Relaxed structures: GdIrIn

In GdIrIn, one Ir atom in 9 (next to 6 Gd and 3 In) was replaced by Co, Rh or Pt. All runs used one cell of 27 atoms, in which the atoms and the lattice relaxed.

GdIrIn (P31m), spin-polarized, relaxed in PBEsol:
{"group": "P31m", "cell": {"a": 7.434, "c": 3.944}, "sites": [["Gd", "3c", 0, 0.408, 0.9998], ["In", "3c", 0, 0.7447, 0.4998], ["Ir", "1a", 0, 0, 0.9998], ["Ir", "2b", "1/3", "2/3", 0.5007]]}

GdIrIn (P31m), spin-polarized, relaxed in r2SCAN:
{"group": "P31m", "cell": {"a": 7.484, "c": 4.0}, "sites": [["Gd", "3c", 0, 0.4085, 0.9999], ["In", "3c", 0, 0.7462, 0.4998], ["Ir", "1a", 0, 0, 0.9995], ["Ir", "2b", "1/3", "2/3", 0.5007]]}

GdIrIn (P31m), spin-polarized, relaxed in HSE06:
{"group": "P31m", "cell": {"a": 7.491, "c": 3.997}, "sites": [["Gd", "3c", 0, 0.4079, 0.9999], ["In", "3c", 0, 0.7467, 0.4998], ["Ir", "1a", 0, 0, 0.9994], ["Ir", "2b", "1/3", "2/3", 0.5008]]}

Co substituting for Ir (next to 6 Gd and 3 In) in GdIrIn (P31m), 1 in 9, spin-polarized, relaxed in PBEsol:
{"group": "R3", "cell": {"a": 12.838, "c": 11.834}, "sites": [["Co", "3a", 0, 0, 0.1672], ["Gd", "9b", 0.1967, 0.4686, 0.0015], ["Gd", "9b", 0.1967, 0.0606, 0.9991], ["Gd", "9b", 0.1969, 0.468, 0.3325], ["In", "9b", 0.0812, 0.8401, 0.167], ["In", "9b", 0.0845, 0.8361, 0.5005], ["In", "9b", 0.0847, 0.5814, 0.4991], ["Ir", "3a", 0, 0, 0.4998], ["Ir", "3a", 0, 0, 0.8335], ["Ir", "9b", 0.0004, 0.3342, 0.8335], ["Ir", "9b", 0.0011, 0.6675, 0.9999]]}

Co substituting for Ir (next to 6 Gd and 3 In) in GdIrIn (P31m), 1 in 9, spin-polarized, relaxed in r2SCAN (doubtful):
{"group": "R3", "cell": {"a": 12.981, "c": 11.955}, "sites": [["Co", "3a", 0, 0, 0.5008], ["Gd", "9b", 0.195, 0.4662, 0.3363], ["Gd", "9b", 0.1955, 0.4672, 0.9976], ["Gd", "9b", 0.1972, 0.4686, 0.6658], ["In", "9b", 0.081, 0.8383, 0.5005], ["In", "9b", 0.0839, 0.8355, 0.833], ["In", "9b", 0.0843, 0.5819, 0.8329], ["Ir", "3a", 0, 0, 0.1687], ["Ir", "3a", 0, 0, 0.8312], ["Ir", "9b", 0, 0.6667, 0.3332], ["Ir", "9b", 0.0004, 0.3328, 0.5003]]}

Rh substituting for Ir (next to 6 Gd and 3 In) in GdIrIn (P31m), 1 in 9, spin-polarized, relaxed in PBEsol:
{"group": "R3", "cell": {"a": 12.874, "c": 11.836}, "sites": [["Gd", "9b", 0.1965, 0.4683, 0.3347], ["Gd", "9b", 0.1968, 0.4686, 0.9985], ["Gd", "9b", 0.1973, 0.4691, 0.6665], ["In", "9b", 0.0842, 0.8377, 0.5003], ["In", "9b", 0.0847, 0.5814, 0.8328], ["In", "9b", 0.0848, 0.8367, 0.8334], ["Ir", "3a", 0, 0, 0.1667], ["Ir", "3a", 0, 0, 0.8337], ["Ir", "9b", 0.0001, 0.666, 0.9999], ["Ir", "9b", 0.0002, 0.333, 0.5002], ["Rh", "3a", 0, 0, 0.5004]]}

Rh substituting for Ir (next to 6 Gd and 3 In) in GdIrIn (P31m), 1 in 9, spin-polarized, relaxed in r2SCAN:
{"group": "R3", "cell": {"a": 12.961, "c": 12.005}, "sites": [["Gd", "9b", 0.1963, 0.4683, 0.3349], ["Gd", "9b", 0.1967, 0.4687, 0.9984], ["Gd", "9b", 0.1971, 0.4692, "2/3"], ["In", "9b", 0.0837, 0.8366, 0.5003], ["In", "9b", 0.0841, 0.5818, 0.8328], ["In", "9b", 0.0843, 0.8357, 0.8333], ["Ir", "3a", 0, 0, 0.1666], ["Ir", "3a", 0, 0, 0.8337], ["Ir", "9b", 0, 0.6661, 0.9998], ["Ir", "9b", 0.0002, 0.3329, 0.5002], ["Rh", "3a", 0, 0, 0.5004]]}

Rh substituting for Ir (next to 6 Gd and 3 In) in GdIrIn (P31m), 1 in 9, spin-polarized, relaxed in HSE06:
{"group": "R3", "cell": {"a": 12.977, "c": 11.993}, "sites": [["Gd", "9b", 0.1966, 0.4682, 0.0016], ["Gd", "9b", 0.1969, 0.4685, 0.6649], ["Gd", "9b", 0.1973, 0.469, 0.3334], ["In", "9b", 0.0838, 0.5819, 0.4994], ["In", "9b", 0.084, 0.8362, 0.167], ["In", "9b", 0.0843, 0.8355, 0.5], ["Ir", "3a", 0, 0, 0.5007], ["Ir", "3a", 0, 0, 0.8331], ["Ir", "9b", 0, 0.6659, 0.6665], ["Ir", "9b", 0.0002, 0.3328, 0.1669], ["Rh", "3a", 0, 0, 0.1671]]}

Pt substituting for Ir (next to 6 Gd and 3 In) in GdIrIn (P31m), 1 in 9, spin-polarized, relaxed in PBEsol:
{"group": "R3", "cell": {"a": 12.896, "c": 11.839}, "sites": [["Gd", "9b", 0.1948, 0.4665, 0.3348], ["Gd", "9b", 0.1957, 0.4669, 0.9985], ["Gd", "9b", 0.1971, 0.0614, 0.9998], ["In", "9b", 0.0843, 0.5812, 0.1674], ["In", "9b", 0.0844, 0.8365, 0.8328], ["In", "9b", 0.085, 0.8368, 0.1664], ["Ir", "3a", 0, 0, 0.1671], ["Ir", "3a", 0, 0, 0.8326], ["Ir", "9b", 0.0001, 0.6675, 0.3333], ["Ir", "9b", 0.0003, 0.3334, 0.8335], ["Pt", "3a", 0, 0, 0.5008]]}

Pt substituting for Ir (next to 6 Gd and 3 In) in GdIrIn (P31m), 1 in 9, spin-polarized, relaxed in r2SCAN:
{"group": "R3", "cell": {"a": 12.987, "c": 11.998}, "sites": [["Gd", "9b", 0.1946, 0.4667, 0.0018], ["Gd", "9b", 0.1956, 0.4672, 0.6649], ["Gd", "9b", 0.1971, 0.0612, 0.6666], ["In", "9b", 0.0836, 0.5815, 0.8341], ["In", "9b", 0.0839, 0.8356, 0.4996], ["In", "9b", 0.0844, 0.5819, 0.4995], ["Ir", "3a", 0, 0, 0.4997], ["Ir", "3a", 0, 0, 0.8334], ["Ir", "9b", 0.0001, 0.3338, 0.1668], ["Ir", "9b", 0.0004, 0.6678, 0.9999], ["Pt", "3a", 0, 0, 0.1674]]}

Pt substituting for Ir (next to 6 Gd and 3 In) in GdIrIn (P31m), 1 in 9, spin-polarized, relaxed in HSE06:
{"group": "R3", "cell": {"a": 13.003, "c": 11.987}, "sites": [["Gd", "9b", 0.1945, 0.4663, 0.3352], ["Gd", "9b", 0.1957, 0.4667, 0.9981], ["Gd", "9b", 0.1973, 0.0616, 0], ["In", "9b", 0.0832, 0.5814, 0.1674], ["In", "9b", 0.0838, 0.8353, 0.8329], ["In", "9b", 0.0841, 0.5819, 0.8328], ["Ir", "3a", 0, 0, 0.1665], ["Ir", "3a", 0, 0, 0.8333], ["Ir", "9b", 0.0001, 0.3338, 0.5002], ["Ir", "9b", 0.0005, 0.6678, 0.3332], ["Pt", "3a", 0, 0, 0.5009]]}
